Computed properties of Ru4AlGe5 (Amm2)

This crystal was derived from Ru2Al3 (I4/mmm) by replacing 83.3% of the Al by Ge in an ordered pattern.

We optimised the atoms and lattice with plane-wave r2SCAN in VASP, keeping the symmetry. For comparison we relaxed it with PBEsol (GPAW) and the machine-learned potential PET-OMat-S.

Computing times, on virtual CPUs of a shared Intel Xeon server
Method | k-points | One run
r2SCAN (VASP) | 7×7×7 | not given
r2SCAN (GPAW) | 7×7×7 | 6.6 min on 8 CPUs
PBEsol (GPAW) | 7×7×7 | 3.8 min on 8 CPUs
SCAN (VASP) | 7×7×7 | not given
PET-OMat-S | n/a | under 1 s on 1 CPU
PBEsol+DMFT (w2dynamics) | 8×8×8 | not given
One run is the wall time to compute the 10-atom cell from scratch, at fixed geometry with those k-points, plus any analysis of its bands, orbitals and charges, which differs between methods. DMFT's k-points and times are for primitive cells, which can have fewer atoms, and one run covers its bands and all the iterations of its loop.

A machine-learned potential finds that this structure, once disturbed, distorts and gains at least 8 meV per atom. r2SCAN tends to overstate a metal's moments. The density of states is a broadened average over interpolated bands, and can be 20% or more from the value at the Fermi level itself. The spins were started parallel, and another order may lie lower.

The crystal is orthorhombic (Amm2). Its primitive cell in JSON:
{"lattice_angstrom": [[-3.1874, 3.1874, 0.0], [-3.19, -3.19, 0.0], [1.595, 1.595, 7.0108]], "species": ["Ge", "Ge", "Ge", "Ge", "Ge", "Al", "Ru", "Ru", "Ru", "Ru"], "fractional": [[0.0, 0.0039, 0.0078], [0.5, 0.4994, 0.9988], [0.5, 0.694, 0.388], [0.5, 0.3031, 0.6061], [0.0, 0.804, 0.608], [0.0, 0.1974, 0.3948], [0.0, 0.3882, 0.7763], [0.5, 0.8912, 0.7823], [0.5, 0.1096, 0.2193], [0.0, 0.6093, 0.2185]]}

Property | r2SCAN | PBEsol | PET-OMat-S
Formation energy (eV/atom) | −0.140 | −0.213 | −0.158
Spin moment per atom (μB) | 0.22 | 0.08 | n/a
Volume per atom (Å³) | 14.26 | 14.08 | 14.66
Density of states within 0.4 eV of E_F (states/eV per atom) | 0.42 | 0.69 | n/a

It has no band gap in r2SCAN, and the states at the Fermi level are mainly Ru d. r2SCAN-L in the program VASP has no result, as it failed a test of convergence. Dynamical mean-field theory (PBEsol+DMFT in w2dynamics; U = 4.7 eV and J = 0.62 eV on Ru d) describes the paramagnet at 600 K. Such results depend on U and J. The paramagnet is a Fermi liquid. It has a mass enhancement of 1.3 and no large unscreened d moment.

At 0 K, PET-OMat-S finds it unstable against strain.